Relaxed structures: CrSi2

In CrSi2, one Cr atom in 9 was replaced by V, Ta or W. All runs used one cell of 27 atoms, in which the atoms and the lattice relaxed.

V substituting for Cr in CrSi2 (P6222), 1 in 9, spin-polarized, relaxed in r2SCAN:
27
Lattice="-6.5876 3.7978 0.0002 -6.5876 -3.7978 0.0002 -2.1961 -3.7978 6.3045" pbc="T T T"
Si -4.392 -1.25 0
V -10.979 -0.002 0
Cr -6.584 0.001 0
Cr -2.199 0.001 0
Si -8.779 1.261 0.011
Si -4.392 1.25 0
Si -6.592 2.536 0.01
Si -7.682 -3.17 2.099
Cr -9.879 -1.904 2.103
Cr -5.495 -1.892 2.102
Si -12.095 -0.636 2.11
Si -7.687 -0.632 2.098
Si -3.298 -0.627 2.103
Si -9.862 0.636 2.109
Si -5.489 0.631 2.103
Cr -7.682 1.897 2.113
Si -7.681 -4.425 4.202
Si -9.885 -3.17 4.206
Si -5.491 -3.166 4.202
Cr -12.072 -1.892 4.203
Cr -7.688 -1.904 4.202
Cr -3.298 -1.9 4.191
Si -9.88 -0.632 4.207
Si -5.472 -0.636 4.195
Si -7.705 0.636 4.196
Si -8.788 -6.335 6.294
Si -10.975 -5.059 6.295

V substituting for Cr in CrSi2 (P6222), 1 in 9, spin-polarized, relaxed in PBEsol:
27
Lattice="-6.5876 3.7971 -0.0002 -6.5876 -3.7971 -0.0002 -2.1956 -3.7971 6.304" pbc="T T T"
Si -4.392 -1.257 0
V -10.979 -0.001 0
Cr -6.584 0.001 0.001
Si -8.78 1.262 0.008
Si -4.392 1.256 0
Si -6.591 2.534 0.008
Si -7.685 -3.167 2.099
Cr -9.877 -1.905 2.103
Cr -5.495 -1.891 2.104
Si -12.09 -0.634 2.108
Si -7.685 -0.633 2.099
Si -3.297 -0.628 2.102
Si -9.867 0.635 2.107
Si -5.489 0.631 2.102
Cr -7.683 1.897 2.112
Si -7.682 -4.425 4.201
Si -9.881 -3.167 4.204
Si -5.49 -3.166 4.201
Cr -12.071 -1.891 4.199
Cr -7.69 -1.905 4.201
Cr -3.296 -1.9 4.192
Si -9.881 -0.633 4.204
Si -5.476 -0.634 4.196
Si -7.7 0.635 4.197
Si -8.786 -6.332 6.295
Si -10.975 -5.06 6.295
Cr -4.395 -3.797 6.303

V substituting for Cr in CrSi2 (P6222), 1 in 9, spin-polarized, relaxed in r2SCAN+rVV10:
27
Lattice="-6.5777 3.7921 0.0002 -6.5777 -3.7921 0.0002 -2.1928 -3.7921 6.2961" pbc="T T T"
Si -4.385 -1.249 0
V -10.963 -0.002 0
Cr -6.574 0.001 0
Cr -2.196 0.001 0
Si -4.385 1.249 0
Si -8.766 1.259 0.011
Si -6.582 2.532 0.01
Si -7.671 -3.165 2.097
Cr -9.864 -1.901 2.1
Cr -5.487 -1.889 2.099
Si -12.076 -0.635 2.107
Si -7.675 -0.631 2.095
Si -3.293 -0.626 2.1
Si -9.848 0.635 2.107
Si -5.481 0.631 2.1
Cr -7.67 1.895 2.111
Si -7.67 -4.418 4.196
Si -9.87 -3.165 4.2
Si -5.482 -3.161 4.197
Cr -12.054 -1.889 4.198
Cr -7.677 -1.901 4.197
Cr -3.293 -1.897 4.186
Si -9.865 -0.631 4.201
Si -5.465 -0.635 4.189
Si -7.693 0.635 4.19
Si -8.775 -6.325 6.286
Si -10.958 -5.052 6.286

Ta substituting for Cr in CrSi2 (P6222), 1 in 9, spin-polarized, relaxed in r2SCAN:
27
Lattice="-6.6509 3.8246 -0.0003 -6.6509 -3.8246 -0.0003 -2.2167 -3.8246 6.3386" pbc="T T T"
Si -4.434 -1.227 0
Ta -11.085 -0.003 -0.001
Cr -6.644 0.001 -0.001
Cr -2.224 0.001 0
Si -4.434 1.227 0
Si -8.833 1.287 0.025
Si -6.683 2.537 0.023
Si -7.764 -3.19 2.11
Cr -9.966 -1.925 2.116
Cr -5.555 -1.901 2.111
Si -7.75 -0.649 2.1
Si -3.331 -0.623 2.115
Si -5.544 0.641 2.111
Cr -7.755 1.913 2.135
Si -12.248 -0.649 2.168
Si -9.918 0.646 2.163
Si -7.753 -4.447 4.223
Si -9.971 -3.19 4.228
Si -5.54 -3.183 4.227
Cr -12.18 -1.901 4.227
Cr -7.769 -1.925 4.221
Cr -3.33 -1.911 4.203
Si -9.985 -0.649 4.238
Si -5.487 -0.649 4.169
Si -7.818 0.646 4.175
Si -8.902 -6.363 6.313
Si -11.052 -5.113 6.315

Ta substituting for Cr in CrSi2 (P6222), 1 in 9, spin-polarized, relaxed in PBEsol (doubtful):
27
Lattice="-6.6477 3.8232 -0.0009 -6.6477 -3.8232 -0.0009 -2.215 -3.8232 6.3378" pbc="T T T"
Si -4.432 -1.229 -0.001
Ta -11.079 -0.002 -0.002
Cr -6.64 0.001 0
Si -4.432 1.228 -0.001
Si -8.829 1.286 0.022
Si -6.68 2.536 0.021
Si -7.763 -3.186 2.11
Cr -9.963 -1.923 2.113
Cr -5.549 -1.902 2.11
Si -7.744 -0.651 2.101
Si -3.326 -0.623 2.115
Si -5.543 0.642 2.111
Cr -7.752 1.913 2.134
Si -12.237 -0.652 2.167
Si -9.919 0.648 2.161
Si -7.753 -4.446 4.222
Si -9.963 -3.186 4.226
Si -5.536 -3.181 4.225
Cr -12.177 -1.902 4.226
Cr -7.763 -1.923 4.222
Cr -3.326 -1.91 4.203
Si -9.982 -0.651 4.235
Si -5.49 -0.652 4.169
Si -7.808 0.648 4.175
Si -8.897 -6.36 6.314
Si -11.047 -5.11 6.315
Cr -4.439 -3.822 6.337

Ta substituting for Cr in CrSi2 (P6222), 1 in 9, spin-polarized, relaxed in r2SCAN+rVV10:
27
Lattice="-6.6402 3.8187 -0.0003 -6.6402 -3.8187 -0.0003 -2.2131 -3.8187 6.3302" pbc="T T T"
Si -4.427 -1.225 0
Ta -11.067 -0.002 0
Cr -6.633 0.001 -0.001
Cr -2.221 0.001 0
Si -4.427 1.225 0
Si -8.819 1.285 0.025
Si -6.672 2.533 0.023
Si -7.752 -3.185 2.107
Cr -9.95 -1.922 2.114
Cr -5.546 -1.898 2.108
Si -7.738 -0.648 2.097
Si -3.326 -0.622 2.112
Si -5.536 0.64 2.108
Cr -7.742 1.911 2.133
Si -12.228 -0.648 2.166
Si -9.903 0.645 2.16
Si -7.741 -4.441 4.218
Si -9.955 -3.185 4.223
Si -5.531 -3.178 4.222
Cr -12.161 -1.898 4.221
Cr -7.756 -1.922 4.216
Cr -3.324 -1.908 4.197
Si -9.969 -0.648 4.232
Si -5.479 -0.648 4.164
Si -7.804 0.645 4.169
Si -8.888 -6.353 6.305
Si -11.035 -5.105 6.306

W substituting for Cr in CrSi2 (P6222), 1 in 9, relaxed in r2SCAN:
27
Lattice="-6.6031 3.8032 -0.0003 -6.6031 -3.8032 -0.0003 -2.2007 -3.8032 6.3477" pbc="T T T"
Si -4.402 -1.234 0
W -11.005 0 -0.001
Cr -6.599 0 0.001
Si -4.402 1.233 0
Si -8.776 1.281 0.011
Si -6.628 2.522 0.012
Si -7.709 -3.168 2.116
Cr -9.896 -1.91 2.118
Cr -5.511 -1.895 2.117
Si -7.697 -0.644 2.108
Si -3.305 -0.623 2.116
Si -5.501 0.636 2.113
Cr -7.704 1.904 2.125
Si -12.145 -0.639 2.164
Si -9.864 0.637 2.16
Si -7.699 -4.427 4.231
Si -9.899 -3.168 4.231
Si -5.504 -3.167 4.234
Cr -12.097 -1.895 4.23
Cr -7.712 -1.91 4.229
Cr -3.301 -1.899 4.223
Si -9.911 -0.644 4.239
Si -5.463 -0.639 4.183
Si -7.744 0.637 4.187
Si -8.832 -6.325 6.336
Si -10.98 -5.085 6.335
Cr -4.406 -3.803 6.347

W substituting for Cr in CrSi2 (P6222), 1 in 9, relaxed in PBEsol:
27
Lattice="-6.6028 3.8035 -0.0003 -6.6028 -3.8035 -0.0003 -2.2006 -3.8035 6.3486" pbc="T T T"
Si -4.402 -1.236 0
W -11.005 0 -0.001
Cr -6.598 0 0.001
Si -4.402 1.236 0
Si -8.776 1.283 0.011
Si -6.628 2.52 0.011
Si -7.71 -3.168 2.116
Cr -9.897 -1.909 2.119
Cr -5.509 -1.897 2.117
Si -7.695 -0.645 2.108
Si -3.303 -0.624 2.117
Si -5.503 0.637 2.113
Cr -7.704 1.904 2.125
Si -12.142 -0.642 2.164
Si -9.867 0.639 2.16
Si -7.702 -4.428 4.231
Si -9.897 -3.168 4.232
Si -5.501 -3.166 4.235
Cr -12.098 -1.897 4.231
Cr -7.71 -1.909 4.229
Cr -3.301 -1.899 4.223
Si -9.912 -0.645 4.24
Si -5.465 -0.642 4.184
Si -7.74 0.639 4.188
Si -8.831 -6.324 6.337
Si -10.98 -5.087 6.336
Cr -4.407 -3.803 6.347

W substituting for Cr in CrSi2 (P6222), 1 in 9, relaxed in r2SCAN+rVV10:
27
Lattice="-6.5928 3.7974 -0.0003 -6.5928 -3.7974 -0.0003 -2.1973 -3.7974 6.3397" pbc="T T T"
Si -4.395 -1.232 0
W -10.988 0 -0.001
Cr -6.588 0 0.001
Si -4.395 1.232 0
Si -8.762 1.28 0.011
Si -6.618 2.518 0.012
Si -7.697 -3.163 2.113
Cr -9.881 -1.907 2.115
Cr -5.502 -1.893 2.114
Si -7.685 -0.643 2.105
Si -3.3 -0.623 2.114
Si -5.493 0.635 2.11
Cr -7.692 1.901 2.122
Si -12.126 -0.639 2.161
Si -9.849 0.636 2.157
Si -7.688 -4.42 4.225
Si -9.883 -3.163 4.226
Si -5.495 -3.162 4.229
Cr -12.079 -1.893 4.225
Cr -7.7 -1.907 4.224
Cr -3.296 -1.896 4.217
Si -9.896 -0.643 4.234
Si -5.455 -0.639 4.178
Si -7.731 0.636 4.182
Si -8.818 -6.315 6.328
Si -10.963 -5.077 6.327
Cr -4.399 -3.797 6.339
